Crystal record: Hg3SnSe2Te2 (P4/mmm)

Hg3SnSe2Te2 was modelled from Pb3SnSe2Te2 (P4/mmm; itself made from Pb3SnTe4 by substitution) by replacing Pb by Hg.

Structure relaxed by r2SCAN in the program VASP. Also run on that structure: all-electron LDA (VWN) (FLEUR). Relaxed separately: PBEsol (VASP) and the machine-learned potential PET-OMAD-S.

Computing times, on virtual CPUs of a shared Intel Xeon server
Method | k-points | One run
r2SCAN (VASP) | 8×8×3 | not given
r2SCAN (GPAW) | 8×8×3 | 2.4 min on 8 CPUs
PBEsol (VASP) | 8×8×3 | not given
LDA (VWN) (FLEUR) | 8×8×3 | not given
LAK (VASP) | 8×8×3 | not given
mBEEF (VASP) | 8×8×3 | not given
HSE06 (VASP) | 5×5×2 | not given
PET-OMAD-S | n/a | under 1 s on 1 CPU
One run is the wall time to compute the 8-atom cell from scratch, at fixed geometry with those k-points, plus any analysis of its bands, orbitals and charges, which differs between methods.

A machine-learned potential finds that this structure, once disturbed, distorts and gains at least 53 meV per atom. The density of states is a broadened average over interpolated bands, and can be 20% or more from the value at the Fermi level itself.

data_Hg3SnSe2Te2
_symmetry_space_group_name_H-M 'P4/mmm'
_symmetry_Int_Tables_number 123
_cell_length_a 4.256
_cell_length_b 4.256
_cell_length_c 11.881
_cell_angle_alpha 90
_cell_angle_beta 90
_cell_angle_gamma 90
loop_
_atom_site_label
_atom_site_fract_x
_atom_site_fract_y
_atom_site_fract_z
Se1 0 0 0.2415
Sn1 0 0 0
Te1 0.5 0.5 0
Te2 0.5 0.5 0.5
Hg1 0.5 0.5 0.2522
Hg2 0 0 0.5

At 0 K, PET-OMAD-S finds it unstable, with imaginary vibration in a supercell of 32 atoms (down to 39i cm⁻¹).

Method | Formation energy (eV/atom) | Volume per atom (Å³) | Bulk modulus (GPa) | Density of states at E_F (states/eV per atom)
r2SCAN | −0.129 | 26.90 | n/a | 0.36
PBEsol | −0.133 | 25.92 | n/a | 0.40
PET-OMAD-S | −0.140 | 25.79 | 60 | n/a
LDA (VWN) | n/a | n/a | n/a | 0.43

It has no band gap in r2SCAN.